Relaxed structures: ZrVO4F

In ZrVO4F, a fraction x of the V atoms was replaced by Nb. Every composition used one cell of 14 atoms with 2 of these sites, and the atoms and the lattice relaxed.

ZrVO4F (C2/m), relaxed in PBEsol (VASP):
{"group": "C2/m", "cell": {"a": 9.001, "b": 6.782, "c": 6.477, "beta": 108.53}, "sites": [["F", "4i", 0.0137, 0, 0.8275], ["O", "4i", 0.0427, 0.5, 0.7704], ["O", "4i", 0.2452, 0.5, 0.5581], ["O", "8j", 0.2092, 0.3083, 0.1524], ["V", "4i", 0.1529, 0.5, 0.2899], ["Zr", "4i", 0.2145, 0, 0.1]]}

Zr2NbVO8F2 (Cm), unstable to distortion according to a learned potential, relaxed in PBEsol (VASP):
{"group": "Cm", "cell": {"a": 9.164, "b": 6.832, "c": 6.647, "beta": 109.23}, "sites": [["F", "2a", 0.0129, 0, 0.8349], ["F", "2a", 0.4845, 0.5, 0.1714], ["Nb", "2a", 0.3472, 0, 0.707], ["O", "2a", 0.0544, 0.5, 0.7764], ["O", "2a", 0.242, 0.5, 0.5536], ["O", "2a", 0.2515, 0, 0.4224], ["O", "2a", 0.4582, 0, 0.2175], ["O", "4b", 0.2108, 0.3087, 0.1571], ["O", "4b", 0.2851, 0.1979, 0.852], ["V", "2a", 0.1539, 0.5, 0.2886], ["Zr", "2a", 0.2156, 0, 0.1032], ["Zr", "2a", 0.2881, 0.5, 0.9068]]}

Zr2NbVO8F2 (Cm), unstable to distortion according to a learned potential, relaxed in r2SCAN (VASP):
{"group": "Cm", "cell": {"a": 9.182, "b": 6.841, "c": 6.69, "beta": 109.17}, "sites": [["F", "2a", 0.0156, 0, 0.8369], ["F", "2a", 0.4818, 0.5, 0.1687], ["Nb", "2a", 0.3475, 0, 0.7061], ["O", "2a", 0.0543, 0.5, 0.7704], ["O", "2a", 0.2455, 0.5, 0.5517], ["O", "2a", 0.2478, 0, 0.4239], ["O", "2a", 0.4584, 0, 0.2249], ["O", "4b", 0.2073, 0.3089, 0.1553], ["O", "4b", 0.2888, 0.1975, 0.8541], ["V", "2a", 0.1535, 0.5, 0.2891], ["Zr", "2a", 0.2159, 0, 0.1071], ["Zr", "2a", 0.2876, 0.5, 0.9025]]}

ZrNbO4F (C2/m), relaxed in PBEsol (VASP):
{"group": "C2/m", "cell": {"a": 9.604, "b": 7.094, "c": 8.571, "beta": 120.51}, "sites": [["F", "4i", 0.0709, 0, 0.9117], ["Nb", "4i", 0.124, 0.5, 0.2901], ["O", "4i", 0.0896, 0.5, 0.7658], ["O", "4i", 0.2454, 0, 0.461], ["O", "8j", 0.1646, 0.2885, 0.1969], ["Zr", "4i", 0.1879, 0, 0.1976]]}

ZrNbO4F (C2/m), relaxed in r2SCAN (VASP):
{"group": "C2/m", "cell": {"a": 9.468, "b": 7.126, "c": 8.223, "beta": 118.46}, "sites": [["F", "4i", 0.0652, 0, 0.8989], ["Nb", "4i", 0.1328, 0.5, 0.2856], ["O", "4i", 0.0813, 0.5, 0.7682], ["O", "4i", 0.2405, 0, 0.4601], ["O", "8j", 0.1728, 0.2889, 0.1867], ["Zr", "4i", 0.193, 0, 0.191]]}
